Cubic Na3AgCl3Br from first principles

This crystal was derived from Na4Cl3Br (Pm-3m) by replacing 25% of the Na by Ag in an ordered pattern.

How was it computed?
The geometry is from r2SCAN (our DFT code, 500 eV cutoff) under symmetry constraints. Single-point runs followed with the hybrid HSE06 (VASP). Values from PBEsol (our DFT code) follow a separate relaxation.

Computing times, on virtual CPUs of a shared AMD EPYC server
Method | k-points | One run
r2SCAN (our DFT code) | 4×4×4 | 16 s on 1 CPU
PBEsol (our DFT code) | 4×4×4 | 15 s on 1 CPU
r2SCAN+D3(BJ)-ATM (our DFT code) | 4×4×4 | 11 s on 1 CPU
r2SCAN-L (VASP) | 4×4×4 | not given
HSE06 (VASP) | 3×3×3 | not given
DD-r2SCANH (VASP) | 3×3×3 | not given
HSE06+BSE (VASP) | 6×6×6 | not given
One run is the wall time to compute the 8-atom cell from scratch, at fixed geometry with those k-points, plus any analysis of its bands, orbitals and charges, which differs between methods. One run of DD-r2SCANH (VASP) leaves out the run for its permittivity. The time of a method with +BSE in its name includes its semilocal bands and screening, but not the run whose gap it borrows.

The formation energy's elemental references include the Br2 molecule.

What does the calculation predict?
Property | r2SCAN | HSE06 | PBEsol
Band gap (eV) | 2.38 | 3.32 | 1.59
Formation energy (eV/atom) | −1.671 | n/a | −1.437
Volume per atom (Å³) | 22.76 | n/a | 22.23
Mean static permittivity | 8.1 | n/a | 10.4
Bulk modulus (GPa) | n/a | n/a | 31
Harmonic-mean electron mass (m_e) | 0.357 | n/a | 0.326

In r2SCAN the gap is indirect; the valence edge is mainly Cl p and Ag d; the conduction edge is mainly Ag s. The hybrid DD-r2SCANH in the program VASP disagrees on the band gap, giving 5.14 eV. Excitons were added by the Bethe-Salpeter equation (HSE06+BSE, in VASP), on r2SCAN bands moved rigidly to the gap of HSE06. In tests, such excitons' binding energies lay 10 to 90% above those of published calculations. The ions are held still. In a polar crystal their screening weakens the real binding, at times severalfold if it is well under 1 eV. The equation's k-mesh and limited bands can put its refractive index 5% off, or 10% near the absorption edge. HSE06's gap is often 1 to 3 eV too narrow in a wide-gap crystal, and about 1 eV in a thin film, which puts the excitons too low by as much, and an index up to 15% too high. In HSE06+BSE, the lowest direct exciton's binding energy is 1.27 eV, the lowest bright exciton's energy is 4.41 eV and the mean refractive index at 589 nm is 1.86. The binding energy counts from the smallest direct gap, and that exciton is dark or weak.

What is known of its stability?
At 0 K, r2SCAN finds no imaginary vibration at the zone centre, though AM05 in the program VASP finds a vibration that is very soft or unstable. Its r2SCAN energy of mixing from Na4Cl3Br and Ag4Cl3Br in the Pm-3m structure is +10 meV/atom.

Where are the atoms?
{"space_group": "Pm-3m (No. 221)", "abc_angstrom": [5.668, 5.668, 5.668], "angles": [90, 90, 90], "sites": [["Ag", "1a", 0, 0, 0], ["Na", "3c", 0, 0.5, 0.5], ["Cl", "3d", 0, 0, 0.5], ["Br", "1b", 0.5, 0.5, 0.5]]}

Na has 2 Br at 2.83 and 4 Cl at 2.83 Å; Ag has 6 Cl at 2.83 Å.